LuGaSe2 (R-3m)

This crystal was derived from YGaSe2 (R-3m) by replacing Y by Lu.

Method
We optimised the atoms and lattice with plane-wave HSE06 in VASP, keeping the symmetry. We then ran SCAN (GPAW) on the result. For comparison we relaxed it with r2SCAN (VASP) and the machine-learned potential PET-OMat-S.

Computing times, on virtual CPUs of a shared Intel Xeon server
Method | k-points | One run
HSE06 (VASP) | 5×5×5 | not given
r2SCAN (VASP) | 8×8×8 | not given
SCAN (GPAW) | 8×8×8 | 8.3 min on 2 CPUs
TASK (GPAW) | 8×8×8 | 5.5 min on 2 CPUs
r2SCAN50 (VASP) | 5×5×5 | not given
PET-OMat-S | n/a | under 1 s on 1 CPU
One run is the wall time to compute the 4-atom cell from scratch, at fixed geometry with those k-points, plus any analysis of its bands, orbitals and charges, which differs between methods. Semilocal runs correct the energies, forces and stresses of HSE06 (VASP) for a coarse k-mesh, and a single run's time leaves them out.

Structure
{"space_group": "R-3m (No. 166, hexagonal axes)", "abc_angstrom": [4.053, 4.053, 21.872], "angles": [90, 90, 120], "sites": [["Ga", "3b", 0, 0, 0.5], ["Se", "6c", 0, 0, 0.2607], ["Lu", "3a", 0, 0, 0]]}

Lu has 6 Se at 2.83 Å; Ga has 6 Se at 3.12 Å.

Properties
Property | Method and value
Band gap (eV) | HSE06 gives 1.18, r2SCAN gives 0.78, SCAN gives 0.93
Formation energy (eV/atom) | HSE06 gives −1.366, r2SCAN gives −1.352, PET-OMat-S gives −1.232
Volume per atom (Å³) | HSE06 gives 25.93, r2SCAN gives 25.56, PET-OMat-S gives 25.94
Bulk modulus (GPa) | PET-OMat-S gives 40
Harmonic-mean electron mass (m_e) | r2SCAN gives 0.539
Harmonic-mean hole mass (m_e) | r2SCAN gives 0.20
Shear modulus (GPa) | PET-OMat-S gives 26

In HSE06 the gap is indirect. r2SCAN50 typically makes a semiconductor's gap 2.2 eV too wide. The hybrid r2SCAN50 in the program VASP disagrees on the band gap, giving 3.17 eV. PBEsol in the program VASP disagrees on the band gap, giving 0.07 eV.

Stability
At 0 K, PBEsol in the program VASP finds no imaginary vibration at the zone centre.